Relaxed structures: In2GaP3

The amount of Si in In2GaP3 was varied, by putting it in place of one P atom (site 5 of 6) in cells of 48 and 12 atoms. In each cell the atoms and the lattice relaxed.

In2GaP3 (P3m1), relaxed in LDA (Quantum ESPRESSO):
{"group": "P3m1", "cell": {"a": 4.014, "c": 19.744}, "sites": [["Ga", "1a", 0, 0, 0.006], ["Ga", "1c", "2/3", "1/3", 0.1602], ["In", "1a", 0, 0, 0.4965], ["In", "1b", "1/3", "2/3", 0.3234], ["In", "1b", "1/3", "2/3", 0.8423], ["In", "1c", "2/3", "1/3", 0.6694], ["P", "1a", 0, 0, 0.3694], ["P", "1a", 0, 0, 0.8879], ["P", "1b", "1/3", "2/3", 0.1957], ["P", "1b", "1/3", "2/3", 0.7153], ["P", "1c", "2/3", "1/3", 0.0415], ["P", "1c", "2/3", "1/3", 0.5423]]}

Si substituting for P (site 5 of 6) in In2GaP3 (P3m1), 4.17% Si, spin-polarized, relaxed in r2SCAN (our DFT code):
{"group": "P3m1", "cell": {"a": 8.142, "c": 20.046}, "sites": [["Ga", "1b", "1/3", "2/3", 0.0045], ["Ga", "1c", "2/3", "1/3", 0.1601], ["Ga", "3d", 0.1658, 0.3316, 0.1598], ["Ga", "3d", 0.3328, 0.1664, 0.0062], ["In", "1a", 0, 0, 0.3227], ["In", "1a", 0, 0, 0.8427], ["In", "1b", "1/3", "2/3", 0.4958], ["In", "1c", "2/3", "1/3", 0.6703], ["In", "3d", 0.1667, 0.3334, 0.6695], ["In", "3d", 0.3346, 0.1673, 0.4969], ["In", "3d", 0.5003, 0.0005, 0.8426], ["In", "3d", 0.5006, 0.0011, 0.3226], ["P", "1a", 0, 0, 0.7155], ["P", "1b", "1/3", "2/3", 0.3689], ["P", "1b", "1/3", "2/3", 0.887], ["P", "1c", "2/3", "1/3", 0.0416], ["P", "1c", "2/3", "1/3", 0.5438], ["P", "3d", 0.0002, 0.5001, 0.7155], ["P", "3d", 0.0012, 0.5006, 0.195], ["P", "3d", 0.1668, 0.3336, 0.5425], ["P", "3d", 0.1679, 0.3357, 0.0411], ["P", "3d", 0.3334, 0.1667, 0.8882], ["P", "3d", 0.3337, 0.1669, 0.3706], ["Si", "1a", 0, 0, 0.1957]]}

Si substituting for P (site 5 of 6) in In2GaP3 (P3m1), 4.17% Si, spin-polarized, relaxed in PBEsol (our DFT code):
{"group": "P3m1", "cell": {"a": 8.107, "c": 19.956}, "sites": [["Ga", "1b", "1/3", "2/3", 0.0046], ["Ga", "1c", "2/3", "1/3", 0.1604], ["Ga", "3d", 0.1659, 0.3317, 0.1603], ["Ga", "3d", 0.3327, 0.1663, 0.0066], ["In", "1a", 0, 0, 0.3225], ["In", "1a", 0, 0, 0.8427], ["In", "1b", "1/3", "2/3", 0.4956], ["In", "1c", "2/3", "1/3", 0.6703], ["In", "3d", 0.1667, 0.3334, 0.6694], ["In", "3d", 0.3347, 0.1674, 0.4967], ["In", "3d", 0.5003, 0.0006, 0.8425], ["In", "3d", 0.5006, 0.0013, 0.3225], ["P", "1a", 0, 0, 0.7154], ["P", "1b", "1/3", "2/3", 0.3688], ["P", "1b", "1/3", "2/3", 0.8868], ["P", "1c", "2/3", "1/3", 0.0416], ["P", "1c", "2/3", "1/3", 0.5438], ["P", "3d", 0.0003, 0.5001, 0.7155], ["P", "3d", 0.0014, 0.5007, 0.1949], ["P", "3d", 0.1668, 0.3336, 0.5425], ["P", "3d", 0.1679, 0.3359, 0.0411], ["P", "3d", 0.3334, 0.1667, 0.8882], ["P", "3d", 0.3336, 0.1668, 0.3705], ["Si", "1a", 0, 0, 0.1955]]}

Si substituting for P (site 5 of 6) in In2GaP3 (P3m1), 16.7% Si, spin-polarized, relaxed in r2SCAN (our DFT code):
12
Lattice="2.0364 -3.5271 0 -4.0728 0 0 0 0 -20.2564" pbc="T T T"
P 0 0 -17.949
In -2.036 -1.176 -17.042
P -2.036 -1.176 -14.493
In 0 -2.351 -13.575
P 0 -2.351 -11.033
In 0 0 -10.102
P 0 0 -7.574
In -2.036 -1.176 -6.596
Si -2.036 -1.176 -3.999
Ga 0 -2.351 -3.147
P 0 -2.351 -0.777
Ga 0 0 -0.058

Si substituting for P (site 5 of 6) in In2GaP3 (P3m1), 16.7% Si, spin-polarized, relaxed in PBEsol (our DFT code):
12
Lattice="2.0276 -3.5119 0 -4.0552 0 0 0 0 -20.1641" pbc="T T T"
P 0 0 -17.867
In -2.028 -1.171 -16.963
P -2.028 -1.171 -14.426
In 0 -2.341 -13.511
P 0 -2.341 -10.98
In 0 0 -10.052
P 0 0 -7.535
In -2.028 -1.171 -6.562
Si -2.028 -1.171 -3.978
Ga 0 -2.341 -3.143
P 0 -2.341 -0.777
Ga 0 0 -0.066

Si substituting for P (site 5 of 6) in In2GaP3 (P3m1), 16.7% Si, spin-polarized, relaxed in LDA (Quantum ESPRESSO):
12
Lattice="2.0077 -3.4775 0 -4.0155 0 0 0 0 -19.9715" pbc="T T T"
P 0 0 -17.7
In -2.008 -1.159 -16.803
P -2.008 -1.159 -14.29
In 0 -2.318 -13.381
P 0 -2.318 -10.876
In 0 0 -9.951
P 0 0 -7.46
In -2.008 -1.159 -6.489
Si -2.008 -1.159 -3.932
Ga 0 -2.318 -3.123
P 0 -2.318 -0.775
Ga 0 0 -0.071
